Relaxed structures: Sr2SnZrO6

Hydrostatic pressure was applied to Sr2SnZrO6. The atoms and the lattice relaxed at each pressure.

Sr2SnZrO6 (Amm2), at 2 GPa, relaxed in PBE (VASP):
{"group": "Amm2", "cell": {"a": 8.207, "b": 5.851, "c": 5.851}, "sites": [["O", "4c", 0.2526, 0, 0.4951], ["O", "4d", 0, 0.2477, 0.2427], ["O", "4e", 0.5, 0.2493, 0.2456], ["Sn", "2b", 0.5, 0, 0.4968], ["Sr", "4c", 0.2542, 0, 0.9998], ["Zr", "2a", 0, 0, 0.4964]]}

Sr2SnZrO6 (Amm2), at 4 GPa, relaxed in PBE (VASP):
{"group": "Amm2", "cell": {"a": 8.174, "b": 5.826, "c": 5.826}, "sites": [["O", "4c", 0.2526, 0, 0.4959], ["O", "4d", 0, 0.2487, 0.2442], ["O", "4e", 0.5, 0.2497, 0.246], ["Sn", "2b", 0.5, 0, 0.4964], ["Sr", "4c", 0.2541, 0, 0.9976], ["Zr", "2a", 0, 0, 0.4961]]}

Sr2SnZrO6 (Amm2), at 8 GPa, relaxed in PBE (VASP):
{"group": "Amm2", "cell": {"a": 8.113, "b": 5.781, "c": 5.781}, "sites": [["O", "4c", 0.2526, 0, 0.4962], ["O", "4d", 0, 0.2487, 0.2441], ["O", "4e", 0.5, 0.2498, 0.2462], ["Sn", "2b", 0.5, 0, 0.4965], ["Sr", "4c", 0.2538, 0, 0.9971], ["Zr", "2a", 0, 0, 0.496]]}
